Relaxed structures: Sc4InAl2N7

In Sc4InAl2N7, every In atom was replaced by Ga or Y. Each began in the structure of Sc4InAl2N7, and the atoms and the lattice relaxed within its symmetry.

Sc4GaAl2N7 (R3m), held on the lattice of Sc4InAl2N7, relaxed in PBE (VASP):
{"group": "R3m", "cell": {"a": 3.144, "c": 53.369}, "sites": [["Al", "3a", 0, 0, 0.429], ["Al", "3a", 0, 0, 0.8561], ["Ga", "3a", 0, 0, 0.0009], ["N", "3a", 0, 0, 0.0739], ["N", "3a", 0, 0, 0.2111], ["N", "3a", 0, 0, 0.3574], ["N", "3a", 0, 0, 0.501], ["N", "3a", 0, 0, 0.6446], ["N", "3a", 0, 0, 0.784], ["N", "3a", 0, 0, 0.9281], ["Sc", "3a", 0, 0, 0.1425], ["Sc", "3a", 0, 0, 0.2866], ["Sc", "3a", 0, 0, 0.5695], ["Sc", "3a", 0, 0, 0.7154]]}
